Computed properties of Ag3Ni3Al (R3m)

Ag3Ni3Al was modelled from Ag3Cu3Al (R3m; itself made from Cu by substitution) by replacing Cu by Ni.

How was it computed?
Structure relaxed by PBEsol in the program VASP. Relaxed separately: the machine-learned potential SevenNet-l3i5.

Computing times, on virtual CPUs of a shared Intel Xeon server
Method | k-points | One run
PBEsol (VASP) | 15×15×15 | 7 min on 16 CPUs
SevenNet-l3i5 | n/a | under 1 s on 1 CPU
One run is the wall time to compute the 7-atom cell from scratch, at fixed geometry with those k-points, plus any analysis of its bands, orbitals and charges, which differs between methods.

The density of states is a broadened average over interpolated bands, and can be 20% or more from the value at the Fermi level itself. The spins were started parallel, and another order may lie lower.

Where are the atoms?
Trigonal, R3m (No. 160, hexagonal axes), with a = 2.729 Å, c = 44.317 Å
Al 3a (0, 0, 0.7134)
Ni 3a (0, 0, 0.0049), 3a (0, 0, 0.4217), 3a (0, 0, 0.5741)
Ag 3a (0, 0, 0.1377), 3a (0, 0, 0.8592), 3a (0, 0, 0.2889)

What does the calculation predict?
Property | PBEsol | SevenNet-l3i5
Formation energy (eV/atom) | 0.022 | 0.042
Spin moment per atom (μB) | 0.04 | n/a
Volume per atom (Å³) | 13.61 | 14.60
Bulk modulus (GPa) | n/a | 103
Density of states at E_F (states/eV per atom) | 0.68 | n/a

It has no band gap in PBEsol, and the states at the Fermi level are mainly Ni d.

What is known of its stability?
At 0 K, SevenNet-l3i5 finds it unstable, with imaginary vibration in a supercell of 28 atoms (down to 54i cm⁻¹). In PBEsol it is unstable against its elements.